Relaxed structures: TaNiAl2

In TaNiAl2 at 4.5 GPa, every Ta atom was replaced by Ti, Nb or Hf. Each began in the structure of TaNiAl2, and the atoms and the lattice relaxed at 4.5 GPa within its symmetry.

TiNiAl2 (Fm-3m), at 4.5 GPa, spin-polarized, relaxed in PBEsol (VASP):
{"group": "Fm-3m", "cell": {"a": 5.968}, "sites": [["Al", "8c", 0.25, 0.25, 0.25], ["Ni", "4b", 0, 0, 0.5], ["Ti", "4a", 0, 0, 0]]}

NbNiAl2 (Fm-3m), at 4.5 GPa, relaxed in PBEsol (VASP):
{"group": "Fm-3m", "cell": {"a": 6.041}, "sites": [["Al", "8c", 0.25, 0.25, 0.25], ["Nb", "4a", 0, 0, 0], ["Ni", "4b", 0, 0, 0.5]]}

HfNiAl2 (I4/mmm), at 4.5 GPa, relaxed in PBEsol (VASP):
{"group": "I4/mmm", "cell": {"a": 4.358, "c": 6.187}, "sites": [["Al", "4d", 0, 0.5, 0.25], ["Hf", "2a", 0, 0, 0], ["Ni", "2b", 0, 0, 0.5]]}
